Relaxed structures: Ti3NbN4

The amount of C in Ti3NbN4 was varied, by putting it in place of one N atom (next to 1 Nb and 5 Ti) in cells of 32, 16 and 8 atoms. In each cell the atoms and the lattice relaxed.

Ti3NbN4 (Cmmm), relaxed in r2SCAN (VASP):
{"group": "Cmmm", "cell": {"a": 6.074, "b": 8.573, "c": 3.025}, "sites": [["N", "4h", 0.2407, 0, 0.5], ["N", "4i", 0, 0.2459, 0], ["Nb", "2b", 0, 0.5, 0], ["Ti", "2a", 0, 0, 0], ["Ti", "4f", 0.25, 0.25, 0.5]]}

Ti3NbN4 (Cmmm), relaxed in r2SCAN+rVV10 (VASP):
{"group": "Cmmm", "cell": {"a": 6.082, "b": 8.579, "c": 3.025}, "sites": [["N", "4h", 0.2381, 0, 0.5], ["N", "4i", 0, 0.2446, 0], ["Nb", "2b", 0, 0.5, 0], ["Ti", "2a", 0, 0, 0], ["Ti", "4f", 0.25, 0.25, 0.5]]}

C substituting for N (next to 1 Nb and 5 Ti) in Ti3NbN4 (Cmmm), 6.25% C, relaxed in r2SCAN (VASP):
{"group": "Imm2", "cell": {"a": 6.086, "b": 12.111, "c": 8.581}, "sites": [["C", "2b", 0, 0.5, 0.2466], ["N", "2a", 0, 0, 0.2455], ["N", "2a", 0, 0, 0.7531], ["N", "2b", 0, 0.5, 0.7539], ["N", "4d", 0, 0.2489, 0.2459], ["N", "4d", 0, 0.2505, 0.7537], ["N", "8e", 0.2398, 0.1249, 0.0003], ["N", "8e", 0.2425, 0.3746, 0.9997], ["Nb", "2a", 0, 0, 0.498], ["Nb", "2b", 0, 0.5, 0.4958], ["Nb", "4d", 0, 0.2515, 0.5003], ["Ti", "2a", 0, 0, 0.0012], ["Ti", "2b", 0, 0.5, 0.0046], ["Ti", "4d", 0, 0.2512, 0.9994], ["Ti", "8e", 0.2467, 0.3759, 0.2504], ["Ti", "8e", 0.2497, 0.1241, 0.2502]]}

C substituting for N (next to 1 Nb and 5 Ti) in Ti3NbN4 (Cmmm), 6.25% C, relaxed in PBEsol (VASP):
{"group": "Imm2", "cell": {"a": 6.036, "b": 12.022, "c": 8.515}, "sites": [["C", "2b", 0, 0.5, 0.2468], ["N", "2a", 0, 0, 0.2457], ["N", "2a", 0, 0, 0.7532], ["N", "2b", 0, 0.5, 0.7541], ["N", "4d", 0, 0.2491, 0.2461], ["N", "4d", 0, 0.2506, 0.7537], ["N", "8e", 0.2405, 0.1249, 0.0001], ["N", "8e", 0.2426, 0.3747, 0.9998], ["Nb", "2a", 0, 0, 0.4987], ["Nb", "2b", 0, 0.5, 0.4974], ["Nb", "4d", 0, 0.251, 0.5002], ["Ti", "2a", 0, 0, 0.0008], ["Ti", "2b", 0, 0.5, 0.0031], ["Ti", "4d", 0, 0.251, 0.9996], ["Ti", "8e", 0.2476, 0.3756, 0.2502], ["Ti", "8e", 0.2499, 0.1242, 0.2501]]}

C substituting for N (next to 1 Nb and 5 Ti) in Ti3NbN4 (Cmmm), 12.5% C, relaxed in r2SCAN (VASP):
16
Lattice="0 0 6.0641 3.0433 -4.3004 3.0321 3.0433 4.3004 3.0321" pbc="T T T"
N 1.47 0 1.514
N 3.043 -2.185 3.032
Nb 3.043 -0.001 3.032
N 3.043 2.183 3.032
Ti 3.043 4.298 3.032
N 1.47 0 4.55
Ti 1.541 -2.146 4.567
Ti 4.546 -2.146 4.567
Ti 3.043 -4.254 6.064
C 3.043 -2.182 6.064
Nb 3.043 -0.048 6.064
N 3.043 2.173 6.064
Ti 1.541 -2.146 7.561
Ti 4.546 -2.146 7.561
N 4.616 0 7.578
N 4.616 0 10.614

C substituting for N (next to 1 Nb and 5 Ti) in Ti3NbN4 (Cmmm), 12.5% C, relaxed in PBEsol (VASP):
16
Lattice="0 0 6.02 3.0186 -4.2663 3.01 3.0186 4.2663 3.01" pbc="T T T"
N 1.46 -0.001 1.504
N 3.019 -2.166 3.01
Nb 3.019 0.001 3.01
N 3.019 2.165 3.01
Ti 3.019 4.264 3.01
Ti 1.524 -2.131 4.53
Ti 4.513 -2.131 4.53
N 1.46 -0.001 4.516
Ti 3.019 -4.232 6.02
C 3.019 -2.163 6.02
Nb 3.019 -0.034 6.02
N 3.019 2.159 6.02
Ti 1.524 -2.131 7.51
Ti 4.513 -2.131 7.51
N 4.578 -0.001 7.524
N 4.578 -0.001 10.536

C substituting for N (next to 1 Nb and 5 Ti) in Ti3NbN4 (Cmmm), 25% C, relaxed in r2SCAN (VASP):
8
Lattice="0 0 3.0348 3.0515 -4.3189 0 3.0515 4.3189 0" pbc="T T T"
Ti 3.051 -4.265 0
C 3.051 -2.189 0
Nb 3.051 -0.055 0
N 3.051 2.18 0
Ti 1.546 -2.152 1.517
Ti 4.557 -2.152 1.517
N 1.478 -0.002 1.517
N 4.625 -0.002 1.517

C substituting for N (next to 1 Nb and 5 Ti) in Ti3NbN4 (Cmmm), 25% C, relaxed in PBEsol (VASP):
8
Lattice="0 0 3.0142 3.0268 -4.2811 0 3.0268 4.2811 0" pbc="T T T"
Ti 3.027 -4.242 0
C 3.027 -2.168 0
Nb 3.027 -0.038 0
N 3.027 2.165 0
Ti 1.53 -2.136 1.507
Ti 4.524 -2.136 1.507
N 1.468 -0.003 1.507
N 4.586 -0.003 1.507

C substituting for N (next to 1 Nb and 5 Ti) in Ti3NbN4 (Cmmm), 25% C, relaxed in r2SCAN+rVV10 (VASP):
8
Lattice="0 0 3.036 3.0552 -4.3192 0 3.0552 4.3192 0" pbc="T T T"
Ti 3.055 -4.268 0
C 3.055 -2.196 0
Nb 3.055 -0.053 0
N 3.055 2.19 0
Ti 1.548 -2.153 1.518
Ti 4.562 -2.153 1.518
N 1.463 -0.003 1.518
N 4.647 -0.003 1.518
